Relaxed structures: KScO2

In KScO2, one O atom in 16 was replaced by N, P or S. All runs used one cell of 32 atoms, in which the atoms and the lattice relaxed.

KScO2 (P63/mmc), relaxed in r2SCAN:
{"group": "P6_3/mmc", "cell": {"a": 3.211, "c": 12.21}, "sites": [["K", "2c", "1/3", "2/3", 0.25], ["O", "4f", "1/3", "2/3", 0.589], ["Sc", "2a", 0, 0, 0]]}

N substituting for O in KScO2 (P63/mmc), 1 in 16, spin-polarized, relaxed in r2SCAN:
{"group": "P3m1", "cell": {"a": 6.45, "c": 12.2}, "sites": [["K", "1a", 0, 0, 0.2505], ["K", "1c", "2/3", "1/3", 0.7494], ["K", "3d", 0.0005, 0.5003, 0.2496], ["K", "3d", 0.1687, 0.3374, 0.7507], ["N", "1a", 0, 0, 0.5911], ["O", "1a", 0, 0, 0.9108], ["O", "1c", "2/3", "1/3", 0.0888], ["O", "1c", "2/3", "1/3", 0.4094], ["O", "3d", 0, 0.5, 0.9115], ["O", "3d", 0.1658, 0.3316, 0.4111], ["O", "3d", 0.1666, 0.3333, 0.0888], ["O", "3d", 0.5001, 0.0002, 0.5883], ["Sc", "1b", "1/3", "2/3", 0.0004], ["Sc", "1b", "1/3", "2/3", 0.5007], ["Sc", "3d", 0.3333, 0.1667, 0], ["Sc", "3d", 0.3385, 0.1693, 0.4995]]}

P substituting for O in KScO2 (P63/mmc), 1 in 16, spin-polarized, relaxed in r2SCAN:
{"group": "P3m1", "cell": {"a": 6.486, "c": 12.734}, "sites": [["K", "1a", 0, 0, 0.2466], ["K", "1c", "2/3", "1/3", 0.719], ["K", "3d", 0.003, 0.5015, 0.2464], ["K", "3d", 0.1795, 0.3591, 0.7766], ["O", "1a", 0, 0, 0.9225], ["O", "1c", "2/3", "1/3", 0.092], ["O", "1c", "2/3", "1/3", 0.3965], ["O", "3d", 0.0005, 0.5002, 0.9235], ["O", "3d", 0.1648, 0.3296, 0.4023], ["O", "3d", 0.1669, 0.3338, 0.0925], ["O", "3d", 0.5016, 0.0032, 0.5698], ["P", "1a", 0, 0, 0.6187], ["Sc", "1b", "1/3", "2/3", 0.0118], ["Sc", "1b", "1/3", "2/3", 0.4955], ["Sc", "3d", 0.335, 0.1675, 0.0062], ["Sc", "3d", 0.3437, 0.1719, 0.4819]]}

S substituting for O in KScO2 (P63/mmc), 1 in 16, relaxed in r2SCAN:
{"group": "P3m1", "cell": {"a": 6.494, "c": 12.49}, "sites": [["K", "1a", 0, 0, 0.2485], ["K", "1c", "2/3", "1/3", 0.7346], ["K", "3d", 0.0023, 0.5012, 0.2473], ["K", "3d", 0.18, 0.3599, 0.7664], ["O", "1a", 0, 0, 0.9174], ["O", "1c", "2/3", "1/3", 0.0901], ["O", "1c", "2/3", "1/3", 0.4008], ["O", "3d", 0.165, 0.33, 0.406], ["O", "3d", 0.1671, 0.3341, 0.0903], ["O", "3d", 0.5003, 0.0006, 0.9181], ["O", "3d", 0.5015, 0.003, 0.5762], ["S", "1a", 0, 0, 0.6157], ["Sc", "1b", "1/3", "2/3", 0.0077], ["Sc", "1b", "1/3", "2/3", 0.4972], ["Sc", "3d", 0.3344, 0.1672, 0.0029], ["Sc", "3d", 0.3454, 0.1727, 0.4887]]}
